Tetragonal Sr2RuSnO6 from first principles

This crystal was built from Sr2RuSnO6 (I4/m; itself made from SrRuO3 by substitution) by rearranging the Ru and Sn atoms into a pattern of space group P4/mcc.

How was it computed?
We optimised the atoms and lattice with plane-wave PBEsol in VASP, keeping the symmetry. For comparison we relaxed it with the machine-learned potential MACE-MPA-0.

Computing times, on virtual CPUs of a shared server
Method | k-points | One run
PBEsol (VASP) | 6×6×4 | 11 min on 16 CPUs
MACE-MPA-0 | n/a | under 1 s on 1 CPU
One run is the wall time to compute the 20-atom cell from scratch, at fixed geometry with those k-points, plus any analysis of its bands, orbitals and charges, which differs between methods.

The density of states is a broadened average over interpolated bands, and can be 20% or more from the value at the Fermi level itself. PBEsol often misses the gap of magnetic compounds like this one. Bulk Sr2RuSnO6 (P4/mcc order) was computed with parallel spins. At its relaxed geometry under PBEsol, one antiparallel start ends about 50 meV per magnetic atom higher, and no other order was tried.

What does the calculation predict?
Formation energy (eV/atom): PBEsol gives −2.083, MACE-MPA-0 gives −2.106
Spin moment per atom (μB): PBEsol gives 0.20
Volume per atom (Å³): PBEsol gives 12.65, MACE-MPA-0 gives 13.21
Density of states within 0.4 eV of E_F (states/eV per atom): PBEsol gives 0.34

It has no band gap in PBEsol, and the states at the Fermi level are mainly Ru d.

What is known of its stability?
At 0 K, MACE-MPA-0 finds it unstable, with imaginary vibration at the zone centre (down to 84i cm⁻¹). In PBEsol another ordering, of space group P4/mbm, lies 25 meV/atom lower.

Where are the atoms?
The crystal is tetragonal (P4/mcc). Its primitive cell in POSCAR format:
Sr2RuSnO6
1.0
0 -5.6082 0
-5.6082 0 0
0 0 -8.0432
O Sr Ru Sn
12 4 2 2
Direct
0.8031 0.3022 0.5
0.295 0.8103 0
0.295 0.1969 0.5
0.8031 0.705 0
0.1897 0.3022 0
0.6978 0.8103 0.5
0.6978 0.1969 0
0.1897 0.705 0.5
0.9964 0.0036 0.75
0.4964 0.5036 0.25
0.9964 0.0036 0.25
0.4964 0.5036 0.75
0.4964 0.0036 0.75
0.9964 0.5036 0.25
0.9964 0.5036 0.75
0.4964 0.0036 0.25
0.9964 0.0036 0
0.9964 0.0036 0.5
0.4964 0.5036 0.5
0.4964 0.5036 0